YTaGe (P4/nmm)

The starting structure is a calculated one, made by putting other elements into a structure from the Materials Project or the Crystallography Open Database and relaxing it with the learned potential PET-OMat.

Our DFT code relaxed the cell in r2SCAN, with our DFT code's soft PAW datasets, plane waves to 500 eV, Gaussian smearing of 0.1 eV. That geometry also served for the hybrid HSE06 (our DFT code) and the hybrid HSEsol+SOC (our DFT code). A copy was also relaxed with PBEsol (our DFT code).

Computing times, on virtual CPUs of a shared AMD EPYC server
Method | k-points | One run
r2SCAN (our DFT code) | 9×9×5 | 42 s on 1 CPU
r2SCAN (VASP) | 9×9×5 | not given
PBEsol (our DFT code) | 9×9×5 | 30 s on 1 CPU
r2SCAN+SOC (our DFT code) | 9×9×5 | 2.5 min on 1 CPU
HSE06 (our DFT code) | 9×9×5 | 2.2 min on 6 CPUs
HSEsol+SOC (our DFT code) | 9×9×5 | 5 min on 16 CPUs
One run is the wall time to compute the 6-atom cell from scratch, at fixed geometry with those k-points, plus any analysis of its bands, orbitals and charges, which differs between methods.

HSE06 tends to make a metal's bands too wide and its moments too large, so a GGA is often nearer to measurement. HSEsol+SOC tends to make a metal's bands too wide and its moments too large, so a GGA is often nearer to measurement. HSEsol is HSE06's screened hybrid on PBEsol in place of PBE. The density of states is a broadened average over interpolated bands, and can be 20% or more from the value at the Fermi level itself.

{"space_group": "P4/nmm (No. 129, origin choice 1)", "abc_angstrom": [4.03, 4.03, 7.785], "angles": [90, 90, 90], "sites": [["Ge", "2c", 0, 0.5, 0.2464], ["Y", "2c", 0.5, 0, 0.3489], ["Ta", "2a", 0, 0, 0]]}

Property | Method and value
Formation energy (eV/atom) | r2SCAN gives −0.678, PBEsol gives −0.650
Volume per atom (Å³) | r2SCAN gives 21.07, PBEsol gives 20.51
Bulk modulus (GPa) | PBEsol gives 116
Density of states at E_F (states/eV per atom) | r2SCAN gives 0.93, HSE06 gives 0.84, PBEsol gives 0.99, HSEsol+SOC gives 0.84
Highest phonon at Γ (cm⁻¹) | PBEsol gives 211

It has no band gap in r2SCAN, and the states at the Fermi level are mainly Y d and Ta d. It has none in HSE06 or HSEsol+SOC either. The machine-learned potential SevenNet-0 disagrees on the bulk modulus, giving 85 GPa.

At 0 K, PBEsol finds no imaginary vibration at the zone centre.